Tetragonal Mg3ZnIn2 from first principles

The starting structure is a calculated one from the Alexandria database (agm005667996).

VASP relaxed the cell in r2SCAN, with PBE PAW potentials (Mg, Zn, In_d), a 450 eV cutoff, Gaussian smearing of 0.1 eV. That geometry also served for mTASK (VASP). A copy was also relaxed with PBEsol (VASP) and the machine-learned potential MACE-MPA-0.

Computing times, on virtual CPUs of a shared Intel Xeon server
Method | k-points | One run
r2SCAN (VASP) | 12×12×3 | not given
r2SCAN (GPAW) | 12×12×3 | 92 s on 8 CPUs
PBEsol (VASP) | 12×12×3 | not given
mTASK (VASP) | 12×12×3 | not given
MACE-MPA-0 | n/a | under 1 s on 1 CPU
One run is the wall time to compute the 6-atom cell from scratch, at fixed geometry with those k-points, plus any analysis of its bands, orbitals and charges, which differs between methods.

mTASK is a more strongly nonlocal form of the meta-GGA TASK, made for the gaps of low-dimensional materials. The density of states is a broadened average over interpolated bands, and can be 20% or more from the value at the Fermi level itself.

The crystal is tetragonal (P4/mmm). Its primitive cell in POSCAR format:
Mg3ZnIn2
1.0
3.1477 0 0
0 3.1477 0
0 0 12.6674
Mg Zn In
3 1 2
Direct
0 0 0
0 0 0.3598
0 0 0.6402
0.5 0.5 0.5
0.5 0.5 0.1776
0.5 0.5 0.8224

Property | Method and value
Formation energy (eV/atom) | r2SCAN gives −0.104, PBEsol gives −0.096, MACE-MPA-0 gives −0.085
Volume per atom (Å³) | r2SCAN gives 20.92, PBEsol gives 20.77, MACE-MPA-0 gives 21.70
Bulk modulus (GPa) | PBEsol gives 48, MACE-MPA-0 gives 41
Density of states at E_F (states/eV per atom) | r2SCAN gives 0.38, PBEsol gives 0.40, mTASK gives 0.30
Shear modulus (GPa) | PBEsol gives 19, MACE-MPA-0 gives 13
Debye temperature from elasticity (K) | PBEsol gives 238, MACE-MPA-0 gives 203
Highest phonon at Γ (cm⁻¹) | PBEsol gives 209, MACE-MPA-0 gives 181

It has no band gap in r2SCAN.

At 0 K, PBEsol finds no imaginary vibration at the zone centre.